Relaxed structures: Ru2PtNi

Films of Ru2PtNi with (11-20) faces were cut to different thicknesses. Each has the bulk's composition, and bare surfaces. The in-plane lattice was held at the bulk's, and all atoms relaxed.

Ru2PtNi (P3m1), relaxed in PBEsol (VASP):
{"group": "P3m1", "cell": {"a": 2.69, "c": 8.404}, "sites": [["Ni", "1a", 0, 0, 0.3845], ["Pt", "1c", "2/3", "1/3", 0.1324], ["Ru", "1a", 0, 0, 0.8629], ["Ru", "1c", "2/3", "1/3", 0.6202]]}

The (11-20) surface of Ru2PtNi (P3m1), 4.0 Å film, spin-polarized, relaxed in PBEsol (VASP):
12
Lattice="8.4037 0 0 0 4.6599 0 0 0 15.6909" pbc="T T F"
Pt 7.32 0.677 6.495
Ru 3.168 0.678 6.647
Ru 1.124 3.971 6.642
Ni 5.194 4.014 6.701
Ru 1.091 1.638 7.845
Ni 5.242 1.656 7.845
Ru 3.193 2.98 7.845
Pt 7.284 3.004 7.845
Ru 3.168 0.678 9.044
Ru 1.124 3.971 9.048
Ni 5.194 4.014 8.99
Pt 7.32 0.677 9.196

The (11-20) surface of Ru2PtNi (P3m1), 5.4 Å film, relaxed in PBEsol (VASP):
16
Lattice="8.4037 0 0 0 4.6599 0 0 0 17.0364" pbc="T T F"
Pt 7.34 0.73 6.501
Ru 3.145 0.691 6.645
Ru 1.154 3.918 6.634
Ni 5.175 4.014 6.829
Ru 1.101 1.572 7.845
Ni 5.226 1.631 7.787
Pt 7.299 3.065 7.765
Ru 3.175 3.02 7.873
Ru 3.175 0.69 9.163
Ru 1.101 3.902 9.191
Ni 5.226 3.961 9.249
Pt 7.299 0.735 9.272
Ni 5.175 1.684 10.207
Ru 1.154 1.588 10.402
Ru 3.145 3.021 10.392
Pt 7.34 3.06 10.535

The (11-20) surface of Ru2PtNi (P3m1), 6.7 Å film, relaxed in PBEsol (VASP):
20
Lattice="8.4037 0 0 0 4.6599 0 0 0 18.3819" pbc="T T F"
Pt 7.333 0.703 6.523
Ru 3.158 0.74 6.64
Ru 1.163 3.916 6.628
Ni 5.17 4.02 6.817
Ru 1.111 1.576 7.832
Pt 7.303 3.047 7.762
Ni 5.207 1.619 7.878
Ru 3.187 3.042 7.86
Pt 7.285 0.741 9.191
Ru 3.162 0.772 9.191
Ru 1.136 3.86 9.191
Ni 5.185 3.898 9.191
Ru 1.111 1.576 10.55
Ni 5.207 1.619 10.504
Ru 3.187 3.042 10.522
Pt 7.303 3.047 10.619
Ni 5.17 4.02 11.564
Ru 3.158 0.74 11.742
Ru 1.163 3.916 11.754
Pt 7.333 0.703 11.859

The (11-20) surface of Ru2PtNi (P3m1), 8.1 Å film, relaxed in PBEsol (VASP):
24
Lattice="8.4037 0 0 0 4.6599 0 0 0 19.7273" pbc="T T F"
Pt 7.353 0.715 6.491
Ru 3.161 0.736 6.629
Ru 1.163 3.904 6.612
Ni 5.182 4.051 6.894
Ru 1.122 1.559 7.841
Pt 7.313 3.05 7.764
Ni 5.209 1.651 7.899
Ru 3.175 3.048 7.875
Ru 3.159 0.748 9.176
Pt 7.286 0.739 9.185
Ru 1.125 3.862 9.177
Ni 5.176 3.897 9.275
Ni 5.176 1.567 10.453
Pt 7.286 3.069 10.542
Ru 1.125 1.532 10.55
Ru 3.159 3.078 10.552
Ni 5.209 3.981 11.828
Ru 3.175 0.718 11.853
Ru 1.122 3.889 11.887
Pt 7.313 0.72 11.964
Ni 5.182 1.721 12.834
Ru 1.163 1.574 13.115
Ru 3.161 3.066 13.099
Pt 7.353 3.045 13.236
